Relaxed structures: RbSn2Br5

In RbSn2Br5, a fraction x of the Rb atoms was replaced by Cs. Every composition used one cell of 16 atoms with 2 of these sites, and the atoms and the lattice relaxed.

RbSn2Br5 (I4/mcm), relaxed in HSE06 (VASP):
{"group": "I4/mcm", "cell": {"a": 8.514, "c": 15.381}, "sites": [["Br", "4c", 0, 0, 0], ["Br", "16l", 0.1625, 0.3375, 0.1298], ["Rb", "4a", 0, 0, 0.25], ["Sn", "8h", 0.1834, 0.3166, 0.5]]}

RbSn2Br5 (I4/mcm), relaxed in PBEsol (GPAW):
{"group": "I4/mcm", "cell": {"a": 8.216, "c": 14.808}, "sites": [["Br", "4c", 0, 0, 0], ["Br", "16l", 0.1585, 0.3415, 0.1322], ["Rb", "4a", 0, 0, 0.25], ["Sn", "8h", 0.169, 0.331, 0.5]]}

RbSn2Br5 (I4/mcm), relaxed in r2SCAN (VASP):
{"group": "I4/mcm", "cell": {"a": 8.482, "c": 14.995}, "sites": [["Br", "4c", 0, 0, 0], ["Br", "16l", 0.1618, 0.3382, 0.1335], ["Rb", "4a", 0, 0, 0.25], ["Sn", "8h", 0.1828, 0.3172, 0.5]]}

RbSn2Br5 (I4/mcm), relaxed in vdW-DF-cx (SIESTA):
{"group": "I4/mcm", "cell": {"a": 8.344, "c": 14.537}, "sites": [["Br", "4c", 0, 0, 0], ["Br", "16l", 0.1562, 0.3438, 0.1357], ["Rb", "4a", 0, 0, 0.25], ["Sn", "8h", 0.1679, 0.3321, 0.5]]}

CsRbSn4Br10 (I422), relaxed in PBEsol (GPAW):
{"group": "I422", "cell": {"a": 8.238, "c": 15.193}, "sites": [["Br", "4e", 0, 0, 0.2451], ["Br", "16k", 0.1529, 0.3374, 0.6214], ["Cs", "2a", 0, 0, 0], ["Rb", "2b", 0, 0, 0.5], ["Sn", "8j", 0.1702, 0.3298, 0.25]]}

CsRbSn4Br10 (I422), relaxed in r2SCAN (VASP):
{"group": "I422", "cell": {"a": 8.521, "c": 15.345}, "sites": [["Br", "4e", 0, 0, 0.2457], ["Br", "16k", 0.1556, 0.3338, 0.6198], ["Cs", "2a", 0, 0, 0], ["Rb", "2b", 0, 0, 0.5], ["Sn", "8j", 0.1847, 0.3153, 0.25]]}

CsRbSn4Br10 (I422), relaxed in vdW-DF-cx (SIESTA):
{"group": "I422", "cell": {"a": 8.366, "c": 14.824}, "sites": [["Br", "4e", 0, 0, 0.2482], ["Br", "16k", 0.1516, 0.3411, 0.6173], ["Cs", "2a", 0, 0, 0], ["Rb", "2b", 0, 0, 0.5], ["Sn", "8j", 0.1689, 0.3311, 0.25]]}

CsSn2Br5 (I4/mcm), relaxed in HSE06 (VASP):
{"group": "I4/mcm", "cell": {"a": 8.589, "c": 16.009}, "sites": [["Br", "4c", 0, 0, 0], ["Br", "16l", 0.16, 0.34, 0.124], ["Cs", "4a", 0, 0, 0.25], ["Sn", "8h", 0.1873, 0.3127, 0.5]]}

CsSn2Br5 (I4/mcm), relaxed in PBEsol (GPAW):
{"group": "I4/mcm", "cell": {"a": 8.266, "c": 15.495}, "sites": [["Br", "4c", 0, 0, 0], ["Br", "16l", 0.1565, 0.3435, 0.1255], ["Cs", "4a", 0, 0, 0.25], ["Sn", "8h", 0.1713, 0.3287, 0.5]]}

CsSn2Br5 (I4/mcm), relaxed in vdW-DF-cx (SIESTA):
{"group": "I4/mcm", "cell": {"a": 8.394, "c": 15.108}, "sites": [["Br", "4c", 0, 0, 0], ["Br", "16l", 0.1544, 0.3456, 0.1297], ["Cs", "4a", 0, 0, 0.25], ["Sn", "8h", 0.1698, 0.3302, 0.5]]}
